Relaxed structures: CuSbS2

In CuSbS2, one Cu atom in 8 (2-fold site) was replaced by Co or Ni. All runs used one cell of 32 atoms, in which the atoms and the lattice relaxed.

CuSbS2 (P-1), relaxed in r2SCAN+rVV10:
{"group": "P-1", "cell": {"a": 4.67, "b": 6.294, "c": 12.511, "alpha": 102.14, "beta": 90.02, "gamma": 111.75}, "sites": [["Cu", "1a", 0, 0, 0], ["Cu", "1b", 0, 0, 0.5], ["Cu", "2i", 0.4866, 0.0002, 0.75], ["S", "2i", 0.0756, 0.7398, 0.305], ["S", "2i", 0.1686, 0.8015, 0.5907], ["S", "2i", 0.3358, 0.2601, 0.1948], ["S", "2i", 0.3669, 0.1984, 0.9093], ["Sb", "2i", 0.191, 0.5123, 0.8834], ["Sb", "2i", 0.321, 0.5121, 0.3832]]}

Co substituting for Cu (2-fold site) in CuSbS2 (P-1), 1 in 8, relaxed in r2SCAN:
{"group": "P-1", "cell": {"a": 6.322, "b": 9.505, "c": 12.022, "alpha": 73.62, "beta": 85.56, "gamma": 73.62}, "sites": [["Co", "1b", 0, 0, 0.5], ["Cu", "1h", 0.5, 0.5, 0.5], ["Cu", "2i", 0.0912, 0.6203, 0.7494], ["Cu", "2i", 0.2194, 0.2675, 0.9626], ["Cu", "2i", 0.3934, 0.8953, 0.2416], ["S", "2i", 0.0161, 0.3883, 0.7914], ["S", "2i", 0.052, 0.9278, 0.3319], ["S", "2i", 0.0607, 0.7062, 0.9114], ["S", "2i", 0.1049, 0.209, 0.4075], ["S", "2i", 0.4169, 0.2749, 0.5979], ["S", "2i", 0.4305, 0.792, 0.0885], ["S", "2i", 0.4464, 0.5796, 0.6767], ["S", "2i", 0.4799, 0.1211, 0.2127], ["Sb", "2i", 0.0073, 0.3295, 0.5771], ["Sb", "2i", 0.1722, 0.9416, 0.8846], ["Sb", "2i", 0.3504, 0.5351, 0.1262], ["Sb", "2i", 0.438, 0.8585, 0.5765]]}

Co substituting for Cu (2-fold site) in CuSbS2 (P-1), 1 in 8, relaxed in PBEsol:
{"group": "P-1", "cell": {"a": 6.247, "b": 9.331, "c": 11.849, "alpha": 74.01, "beta": 85.8, "gamma": 72.66}, "sites": [["Co", "1b", 0, 0, 0.5], ["Cu", "1h", 0.5, 0.5, 0.5], ["Cu", "2i", 0.0971, 0.6175, 0.7496], ["Cu", "2i", 0.23, 0.2617, 0.9727], ["Cu", "2i", 0.3911, 0.8982, 0.2403], ["S", "2i", 0.0272, 0.3831, 0.7959], ["S", "2i", 0.0525, 0.9291, 0.3326], ["S", "2i", 0.0658, 0.704, 0.9121], ["S", "2i", 0.1004, 0.2103, 0.4083], ["S", "2i", 0.4167, 0.2742, 0.5996], ["S", "2i", 0.4223, 0.7948, 0.0868], ["S", "2i", 0.4526, 0.5768, 0.6761], ["S", "2i", 0.4713, 0.1269, 0.2086], ["Sb", "2i", 0.005, 0.662, 0.4203], ["Sb", "2i", 0.1688, 0.95, 0.8845], ["Sb", "2i", 0.3466, 0.5309, 0.1201], ["Sb", "2i", 0.4327, 0.8617, 0.5756]]}

Co substituting for Cu (2-fold site) in CuSbS2 (P-1), 1 in 8, relaxed in r2SCAN+rVV10:
{"group": "P-1", "cell": {"a": 6.284, "b": 9.394, "c": 11.974, "alpha": 73.76, "beta": 85.58, "gamma": 73.13}, "sites": [["Co", "1b", 0, 0, 0.5], ["Cu", "1h", 0.5, 0.5, 0.5], ["Cu", "2i", 0.095, 0.6177, 0.7494], ["Cu", "2i", 0.2242, 0.2648, 0.9681], ["Cu", "2i", 0.3925, 0.8963, 0.2403], ["S", "2i", 0.0212, 0.384, 0.7935], ["S", "2i", 0.0514, 0.9284, 0.3311], ["S", "2i", 0.0633, 0.7049, 0.9111], ["S", "2i", 0.1028, 0.2113, 0.4077], ["S", "2i", 0.4159, 0.2736, 0.5989], ["S", "2i", 0.4265, 0.7928, 0.0873], ["S", "2i", 0.4516, 0.5778, 0.6768], ["S", "2i", 0.4775, 0.1238, 0.2117], ["Sb", "2i", 0.0015, 0.3329, 0.5786], ["Sb", "2i", 0.1718, 0.9446, 0.8853], ["Sb", "2i", 0.3477, 0.5319, 0.1244], ["Sb", "2i", 0.4348, 0.8605, 0.5753]]}

Ni substituting for Cu (2-fold site) in CuSbS2 (P-1), 1 in 8, spin-polarized, relaxed in r2SCAN:
{"group": "P-1", "cell": {"a": 6.328, "b": 9.382, "c": 12.368, "alpha": 73.49, "beta": 83.64, "gamma": 74.0}, "sites": [["Cu", "1h", 0.5, 0.5, 0.5], ["Cu", "2i", 0.102, 0.6237, 0.7509], ["Cu", "2i", 0.2212, 0.2633, 0.967], ["Cu", "2i", 0.3866, 0.8806, 0.2487], ["Ni", "1b", 0, 0, 0.5], ["S", "2i", 0.0267, 0.3866, 0.7983], ["S", "2i", 0.0291, 0.9306, 0.3215], ["S", "2i", 0.0643, 0.7106, 0.9099], ["S", "2i", 0.0817, 0.2226, 0.4085], ["S", "2i", 0.423, 0.276, 0.5924], ["S", "2i", 0.43, 0.7911, 0.0909], ["S", "2i", 0.4614, 0.1182, 0.2011], ["S", "2i", 0.4672, 0.573, 0.6886], ["Sb", "2i", 0.0146, 0.3347, 0.5962], ["Sb", "2i", 0.1675, 0.9534, 0.88], ["Sb", "2i", 0.3474, 0.5382, 0.1196], ["Sb", "2i", 0.496, 0.1594, 0.3961]]}

Ni substituting for Cu (2-fold site) in CuSbS2 (P-1), 1 in 8, spin-polarized, relaxed in PBEsol:
{"group": "P-1", "cell": {"a": 6.239, "b": 9.214, "c": 12.068, "alpha": 74.26, "beta": 84.75, "gamma": 72.83}, "sites": [["Cu", "1h", 0.5, 0.5, 0.5], ["Cu", "2i", 0.1056, 0.6207, 0.7515], ["Cu", "2i", 0.2326, 0.2571, 0.9765], ["Cu", "2i", 0.3821, 0.887, 0.2471], ["Ni", "1b", 0, 0, 0.5], ["S", "2i", 0.0305, 0.9329, 0.3272], ["S", "2i", 0.0361, 0.3824, 0.8014], ["S", "2i", 0.0714, 0.7074, 0.9124], ["S", "2i", 0.0834, 0.2207, 0.4083], ["S", "2i", 0.4203, 0.7933, 0.0892], ["S", "2i", 0.4214, 0.2734, 0.5941], ["S", "2i", 0.4531, 0.1251, 0.1968], ["S", "2i", 0.4678, 0.5715, 0.6837], ["Sb", "2i", 0.001, 0.6588, 0.4077], ["Sb", "2i", 0.1705, 0.9584, 0.8857], ["Sb", "2i", 0.3424, 0.5313, 0.1144], ["Sb", "2i", 0.4856, 0.8476, 0.5972]]}

Ni substituting for Cu (2-fold site) in CuSbS2 (P-1), 1 in 8, spin-polarized, relaxed in r2SCAN+rVV10:
{"group": "P-1", "cell": {"a": 6.286, "b": 9.264, "c": 12.294, "alpha": 73.74, "beta": 83.89, "gamma": 73.27}, "sites": [["Cu", "1h", 0.5, 0.5, 0.5], ["Cu", "2i", 0.1041, 0.6224, 0.751], ["Cu", "2i", 0.2268, 0.2603, 0.9726], ["Cu", "2i", 0.3856, 0.8817, 0.2476], ["Ni", "1b", 0, 0, 0.5], ["S", "2i", 0.0277, 0.9317, 0.3217], ["S", "2i", 0.0317, 0.3832, 0.8001], ["S", "2i", 0.0683, 0.7091, 0.9104], ["S", "2i", 0.0818, 0.2239, 0.4086], ["S", "2i", 0.4226, 0.2742, 0.5928], ["S", "2i", 0.4248, 0.7919, 0.0894], ["S", "2i", 0.4577, 0.1213, 0.1995], ["S", "2i", 0.4703, 0.5713, 0.6877], ["Sb", "2i", 0.0088, 0.3375, 0.5962], ["Sb", "2i", 0.1691, 0.9559, 0.8824], ["Sb", "2i", 0.3442, 0.5343, 0.1176], ["Sb", "2i", 0.4983, 0.8432, 0.6022]]}
